Relaxed structures: Zr2SSe3

In Zr2SSe3, a fraction x of the S atoms was replaced by Te. Every composition used one cell of 12 atoms with 2 of these sites, and the atoms and the lattice relaxed.

Zr2SSe3 (Pmn21), relaxed in r2SCAN+D3(BJ) (VASP):
{"group": "Pmn2_1", "cell": {"a": 3.763, "b": 6.502, "c": 12.378}, "sites": [["S", "2a", 0, 0.0837, 0.6097], ["Se", "2a", 0, 0.4163, 0.1242], ["Se", "2a", 0, 0.7488, 0.8686], ["Se", "2a", 0, 0.7503, 0.3697], ["Zr", "2a", 0, 0.0803, 0.9987], ["Zr", "2a", 0, 0.4147, 0.4973]]}

Zr2SSe3 (Pmn21), relaxed in rev-vdW-DF2 (Quantum ESPRESSO):
{"group": "Pmn2_1", "cell": {"a": 3.749, "b": 6.471, "c": 12.397}, "sites": [["S", "2a", 0, 0.0835, 0.6109], ["Se", "2a", 0, 0.4163, 0.1259], ["Se", "2a", 0, 0.7487, 0.8671], ["Se", "2a", 0, 0.7504, 0.368], ["Zr", "2a", 0, 0.0805, 0.9989], ["Zr", "2a", 0, 0.4146, 0.4974]]}

Zr4TeSSe6 (Pm), relaxed in r2SCAN+D3(BJ) (VASP):
{"group": "Pm", "cell": {"a": 6.57, "b": 3.806, "c": 12.658, "beta": 90.07}, "sites": [["S", "1b", 0.9152, 0.5, 0.1104], ["Se", "1a", 0.4159, 0, 0.1246], ["Se", "1a", 0.747, 0, 0.8769], ["Se", "1a", 0.753, 0, 0.3623], ["Se", "1b", 0.2487, 0.5, 0.8792], ["Se", "1b", 0.2501, 0.5, 0.3648], ["Se", "1b", 0.5844, 0.5, 0.6099], ["Te", "1a", 0.0853, 0, 0.6326], ["Zr", "1a", 0.0791, 0, 0.0043], ["Zr", "1a", 0.4221, 0, 0.4865], ["Zr", "1b", 0.5844, 0.5, 0.0012], ["Zr", "1b", 0.9147, 0.5, 0.4837]]}

Zr4TeSSe6 (Pm), relaxed in rev-vdW-DF2 (Quantum ESPRESSO):
{"group": "Pm", "cell": {"a": 6.525, "b": 3.776, "c": 12.697, "beta": 90.06}, "sites": [["S", "1b", 0.9157, 0.5, 0.1118], ["Se", "1a", 0.4157, 0, 0.1265], ["Se", "1a", 0.7471, 0, 0.8748], ["Se", "1a", 0.7532, 0, 0.3603], ["Se", "1b", 0.2491, 0.5, 0.8771], ["Se", "1b", 0.2493, 0.5, 0.3631], ["Se", "1b", 0.5835, 0.5, 0.6121], ["Te", "1a", 0.086, 0, 0.6354], ["Zr", "1a", 0.0794, 0, 0.0042], ["Zr", "1a", 0.4224, 0, 0.4863], ["Zr", "1b", 0.5848, 0.5, 0.0013], ["Zr", "1b", 0.9138, 0.5, 0.4838]]}

Zr2TeSe3 (Pmn21), relaxed in rev-vdW-DF2 (Quantum ESPRESSO):
{"group": "Pmn2_1", "cell": {"a": 3.809, "b": 6.584, "c": 13.057}, "sites": [["Se", "2a", 0, 0.4171, 0.112], ["Se", "2a", 0, 0.7501, 0.8715], ["Se", "2a", 0, 0.754, 0.3701], ["Te", "2a", 0, 0.0867, 0.6348], ["Zr", "2a", 0, 0.0864, 0.9897], ["Zr", "2a", 0, 0.4224, 0.49]]}
